Relaxed structures: Ca2Au2Pb

In Ca2Au2Pb, one Pb atom in 6 was replaced by As or Bi. All runs used one cell of 30 atoms, in which the atoms and the lattice relaxed.

Ca2Au2Pb (P4/mbm), relaxed in PBEsol (VASP):
{"group": "P4/mbm", "cell": {"a": 7.942, "c": 3.844}, "sites": [["Au", "4g", 0.1237, 0.6237, 0], ["Ca", "4h", 0.1734, 0.3266, 0.5], ["Pb", "2a", 0, 0, 0]]}

As substituting for Pb in Ca2Au2Pb (P4/mbm), 1 in 6, relaxed in PBEsol (VASP):
{"group": "P4/m", "cell": {"a": 8.044, "c": 11.088}, "sites": [["As", "1a", 0, 0, 0], ["Au", "4j", 0.1385, 0.6025, 0], ["Au", "8l", 0.1309, 0.614, 0.3299], ["Ca", "4k", 0.1702, 0.3243, 0.5], ["Ca", "8l", 0.152, 0.301, 0.1627], ["Pb", "1c", 0.5, 0.5, 0], ["Pb", "2g", 0, 0, 0.3509], ["Pb", "2h", 0.5, 0.5, 0.3206]]}

Bi substituting for Pb in Ca2Au2Pb (P4/mbm), 1 in 6, relaxed in PBEsol (VASP):
{"group": "P4/m", "cell": {"a": 7.953, "c": 11.532}, "sites": [["Au", "4j", 0.1282, 0.6168, 0], ["Au", "8l", 0.1233, 0.6237, 0.3336], ["Bi", "1a", 0, 0, 0], ["Ca", "4k", 0.1778, 0.3311, 0.5], ["Ca", "8l", 0.1707, 0.3228, 0.1673], ["Pb", "1c", 0.5, 0.5, 0], ["Pb", "2g", 0, 0, 0.3483], ["Pb", "2h", 0.5, 0.5, 0.3286]]}
